Crystal record: Sc4C2TeSe (P2/m)

This crystal was modelled from Sc2CTe (R-3m; itself made from NdP by substitution) by making a 1 + 1 superlattice of Te and Se (11-20) planes (on the ordered crystal's own axes).

How was it computed?
We optimised the atoms and lattice with plane-wave PBEsol in Quantum ESPRESSO, keeping the symmetry. For comparison we relaxed it with the machine-learned potential PET-OMat-S.

Computing times, on virtual CPUs of a shared server
Method | k-points | One run
PBEsol (Quantum ESPRESSO) | 11×7×6 | 2.8 min on 8 CPUs
revTPSS (VASP) | 11×7×6 | not given
PET-OMat-S | n/a | under 1 s on 1 CPU
One run is the wall time to compute the 8-atom cell from scratch, at fixed geometry with those k-points, plus any analysis of its bands, orbitals and charges, which differs between methods.

The density of states is a broadened average over interpolated bands, and can be 20% or more from the value at the Fermi level itself. The formation energy's elemental references include diamond-cubic C.

Where are the atoms?
The crystal is monoclinic (P2/m). Its primitive cell in JSON:
{"lattice_angstrom": [[0.0, 0.0, -3.4989], [1.7858, -5.8008, 0.0], [-6.6388, 0.0751, 0.0]], "species": ["C", "C", "Sc", "Sc", "Sc", "Sc", "Se", "Te"], "fractional": [[0.0, 0.5, 0.5], [0.5, 0.0, 0.5], [0.0, 0.7761, 0.3138], [0.5, 0.2652, 0.3105], [0.0, 0.2239, 0.6862], [0.5, 0.7348, 0.6895], [0.0, 0.0, 0.0], [0.5, 0.5, 0.0]]}

What does the calculation predict?
Property | PBEsol | PET-OMat-S
Formation energy (eV/atom) | −1.045 | −1.002
Volume per atom (Å³) | 16.78 | 17.46
Bulk modulus (GPa) | n/a | 106
Density of states within 0.4 eV of E_F (states/eV per atom) | 0.18 | n/a

It has no band gap in PBEsol, and the states at the Fermi level are mainly Sc d.

What is known of its stability?
At 0 K, PET-OMat-S finds no imaginary vibration in a supercell of 64 atoms.